Relaxed structures: YSc5N6

One point defect at a time was put into YSc5N6: N vacancy (site 3 of 4); Y-on-Sc antisite (site 2 of 3). The perfect cell has 24 atoms. Its lattice was held, and the atoms relaxed.

A neutral N vacancy (site 3 of 4) in YSc5N6 (P2/m), 24-atom cell, relaxed in r2SCAN (VASP):
23
Lattice="0 -6.4765 0 5.6123 -3.2382 -0.001 -0.0014 3.2382 7.9308" pbc="T T T"
Sc 2.807 -3.238 0.02
N 1.922 -4.858 1.356
N 4.632 -3.238 1.393
N 1.922 -1.619 1.356
Sc 3.714 -4.811 2.704
Sc 1.018 -3.238 2.74
Sc 3.714 -1.666 2.704
Sc 0.956 0 2.663
N 2.815 -3.238 3.95
N 2.818 -6.476 3.958
N 0 -4.842 3.95
N 0 -1.635 3.95
Sc 4.659 -6.476 5.223
Sc 1.88 -4.882 5.273
Sc 4.675 -3.238 5.27
Sc 1.88 -1.594 5.273
N 0.969 0 6.533
N 3.695 -4.841 6.574
N 0.969 -3.238 6.566
N 3.695 -1.636 6.574
Sc 2.734 -3.238 7.848
Y 0.001 -1.633 7.909
Y 0.001 1.633 7.909

A neutral N vacancy (site 3 of 4) in YSc5N6 (P2/m), 24-atom cell, relaxed in PBEsol (VASP):
23
Lattice="0 -6.4236 0 5.5648 -3.2118 -0.0012 -0.0017 3.2118 7.8642" pbc="T T T"
Sc 2.783 -3.212 0.02
N 1.908 -4.818 1.345
N 1.908 -1.606 1.345
N 4.593 -3.212 1.384
Sc 0.948 0 2.638
Sc 3.684 -4.771 2.683
Sc 1.01 -3.212 2.714
Sc 3.684 -1.652 2.683
N 2.794 -6.424 3.926
N 0.001 -4.801 3.917
N 2.791 -3.212 3.914
N 0.001 -1.622 3.917
Sc 4.619 -6.424 5.181
Sc 1.862 -4.842 5.225
Sc 4.636 -3.212 5.227
Sc 1.862 -1.581 5.225
N 3.662 -4.8 6.518
N 0.959 -3.212 6.514
N 3.662 -1.624 6.518
N 0.961 0 6.475
Sc 2.711 -3.212 7.781
Y 0 -1.618 7.845
Y 0 1.618 7.845

A neutral Y-on-Sc antisite (site 2 of 3) in YSc5N6 (P2/m), 24-atom cell, relaxed in r2SCAN (VASP):
24
Lattice="0 -6.4765 0 5.6123 -3.2382 -0.001 -0.0014 3.2382 7.9308" pbc="T T T"
Sc 2.812 -6.47 0.018
Y 0 -4.857 0.024
Y 5.603 -4.857 0.002
Sc 2.812 -3.245 0.018
N 1.903 -1.619 1.348
N 4.63 -6.46 1.39
N 1.921 -4.857 1.372
N 4.63 -3.254 1.39
Sc 3.741 -4.857 2.64
Sc 0.942 -3.222 2.665
Sc 3.728 -1.619 2.66
Sc 0.942 -0.017 2.665
N 2.827 -3.195 3.931
N 5.565 -1.619 3.927
N 2.827 -0.043 3.931
N 0 -1.619 3.964
Sc 4.664 -6.476 5.245
Sc 4.664 -3.239 5.245
Y 1.88 -4.857 5.255
Sc 1.881 -1.619 5.279
N 3.741 -4.857 6.612
N 0.96 -3.198 6.573
N 3.698 -1.619 6.57
N 0.96 -0.041 6.573

A neutral Y-on-Sc antisite (site 2 of 3) in YSc5N6 (P2/m), 24-atom cell, relaxed in PBEsol (VASP):
24
Lattice="0 -6.4236 0 5.5648 -3.2118 -0.0012 -0.0017 3.2118 7.8642" pbc="T T T"
Sc 2.787 -6.416 0.016
Y 0 -4.818 0.026
Y 5.556 -4.818 0.002
Sc 2.787 -3.219 0.016
N 1.889 -1.606 1.338
N 4.591 -6.408 1.381
N 1.905 -4.818 1.361
N 4.591 -3.227 1.381
Sc 3.71 -4.818 2.624
Sc 0.934 -3.196 2.641
Sc 3.697 -1.606 2.636
Sc 0.934 -0.016 2.641
N 2.804 -3.169 3.896
N 0 -1.606 3.931
N 5.517 -1.606 3.894
N 2.804 -0.043 3.896
Sc 4.625 -6.423 5.204
Y 1.864 -4.818 5.208
Sc 4.625 -3.212 5.204
Sc 1.864 -1.606 5.229
N 0.952 -3.17 6.516
N 3.665 -1.606 6.514
N 0.952 -0.041 6.516
N 3.709 -4.818 6.556
